Relaxed structures: Hf2VS4Se2

In Hf2VS4Se2, every V atom was replaced by Ti, Ta, W or Pt. Each began in the structure of Hf2VS4Se2, and the atoms and the lattice relaxed within its symmetry.

Hf2VS4Se2 (Cm), spin-polarized, relaxed in rev-vdW-DF2 (VASP):
{"group": "Cm", "cell": {"a": 18.354, "b": 3.531, "c": 5.903, "beta": 90.19}, "sites": [["Hf", "2a", 0.1728, 0.5, 0.9882], ["Hf", "2a", 0.4965, 0.5, 0.9871], ["S", "2a", 0.0549, 0.5, 0.7475], ["S", "2a", 0.228, 0, 0.7437], ["S", "2a", 0.2837, 0.5, 0.2329], ["S", "2a", 0.3815, 0.5, 0.7617], ["Se", "2a", 0.112, 0, 0.2699], ["Se", "2a", 0.4376, 0, 0.2723], ["V", "2a", 0.333, 0, 0.9967]]}

Hf2TiS4Se2 (Cm), relaxed in rev-vdW-DF2 (VASP):
{"group": "Cm", "cell": {"a": 18.607, "b": 3.587, "c": 5.918, "beta": 90.11}, "sites": [["Hf", "2a", 0.0021, 0, 0.0122], ["Hf", "2a", 0.3295, 0, 0.0094], ["S", "2a", 0.1156, 0, 0.2398], ["S", "2a", 0.2182, 0, 0.7688], ["S", "2a", 0.2738, 0.5, 0.2504], ["S", "2a", 0.4446, 0, 0.2495], ["Se", "2a", 0.0608, 0.5, 0.7332], ["Se", "2a", 0.3881, 0.5, 0.7316], ["Ti", "2a", 0.1674, 0.5, 0.0051]]}

Hf2TaS4Se2 (Cm), relaxed in rev-vdW-DF2 (VASP):
{"group": "Cm", "cell": {"a": 18.494, "b": 3.55, "c": 5.98, "beta": 90.04}, "sites": [["Hf", "2a", 0.0012, 0, 0.9908], ["Hf", "2a", 0.3306, 0, 0.9888], ["S", "2a", 0.1146, 0, 0.7521], ["S", "2a", 0.2198, 0, 0.24], ["S", "2a", 0.2738, 0.5, 0.7422], ["S", "2a", 0.4448, 0, 0.7488], ["Se", "2a", 0.0598, 0.5, 0.2731], ["Se", "2a", 0.3877, 0.5, 0.2681], ["Ta", "2a", 0.1676, 0.5, 0.9961]]}

Hf2TaS4Se2 (Cm), held on the lattice of Hf2VS4Se2, relaxed in rev-vdW-DF2 (VASP):
{"group": "Cm", "cell": {"a": 18.354, "b": 3.531, "c": 5.903, "beta": 90.19}, "sites": [["Hf", "2a", 0.1693, 0.5, 0.9885], ["Hf", "2a", 0.4988, 0.5, 0.9909], ["S", "2a", 0.0548, 0.5, 0.7443], ["S", "2a", 0.2259, 0, 0.7376], ["S", "2a", 0.2805, 0.5, 0.2448], ["S", "2a", 0.385, 0.5, 0.7477], ["Se", "2a", 0.1126, 0, 0.2724], ["Se", "2a", 0.4407, 0, 0.2776], ["Ta", "2a", 0.3324, 0, 0.9962]]}
